Relaxed structures: Zr2CS

The amount of N in Zr2CS was varied, by putting it in place of one S atom in cells of 32 and 16 atoms. In each cell the atoms and the lattice relaxed.

N substituting for S in Zr2CS (P63/mmc), 12.5% N, relaxed in r2SCAN (VASP):
{"group": "P-6m2", "cell": {"a": 6.824, "c": 12.045}, "sites": [["C", "2i", "2/3", "1/3", 0.2426], ["C", "6n", 0.1662, 0.3324, 0.2469], ["N", "1a", 0, 0, 0], ["S", "1d", "1/3", "2/3", 0.5], ["S", "3j", 0.0031, 0.5015, 0], ["S", "3k", 0.3341, 0.1671, 0.5], ["Zr", "2g", 0, 0, 0.3496], ["Zr", "2h", "1/3", "2/3", 0.148], ["Zr", "6n", 0.3173, 0.1587, 0.1408], ["Zr", "6n", 0.5011, 0.0023, 0.3476]]}

N substituting for S in Zr2CS (P63/mmc), 12.5% N, relaxed in PBEsol (Quantum ESPRESSO):
{"group": "P-6m2", "cell": {"a": 6.744, "c": 11.952}, "sites": [["C", "2i", "2/3", "1/3", 0.2422], ["C", "6n", 0.1661, 0.3322, 0.247], ["N", "1a", 0, 0, 0], ["S", "1d", "1/3", "2/3", 0.5], ["S", "3j", 0.0031, 0.5016, 0], ["S", "3k", 0.3342, 0.1671, 0.5], ["Zr", "2g", 0, 0, 0.3504], ["Zr", "2h", "1/3", "2/3", 0.1473], ["Zr", "6n", 0.3182, 0.1591, 0.1403], ["Zr", "6n", 0.5012, 0.0023, 0.3486]]}

N substituting for S in Zr2CS (P63/mmc), 25% N, relaxed in r2SCAN (VASP):
16
Lattice="3.376 0 0 -1.688 2.9237 0 0 0 24.0054" pbc="T T T"
C 0 0 0.247
Zr 0 1.949 1.529
N 1.688 0.975 3.001
Zr 0 1.949 4.472
C 0 0 5.755
Zr 1.688 0.975 7.013
S 0 1.949 8.846
Zr 1.688 0.975 10.684
C 0 0 11.923
Zr 0 1.949 13.164
S 1.688 0.975 15.003
Zr 0 1.949 16.842
C 0 0 18.083
Zr 1.688 0.975 19.323
S 0 1.949 21.161
Zr 1.688 0.975 22.994

N substituting for S in Zr2CS (P63/mmc), 25% N, relaxed in PBEsol (Quantum ESPRESSO):
16
Lattice="3.338 0 0 -1.669 2.8908 0 0 0 23.8237" pbc="T T T"
C 0 0 0.243
Zr 0 1.927 1.518
N 1.669 0.964 2.978
Zr 0 1.927 4.438
C 0 0 5.713
Zr 1.669 0.964 6.972
S 0 1.927 8.781
Zr 1.669 0.964 10.596
C 0 0 11.835
Zr 0 1.927 13.075
S 1.669 0.964 14.89
Zr 0 1.927 16.705
C 0 0 17.945
Zr 1.669 0.964 19.184
S 0 1.927 20.999
Zr 1.669 0.964 22.807
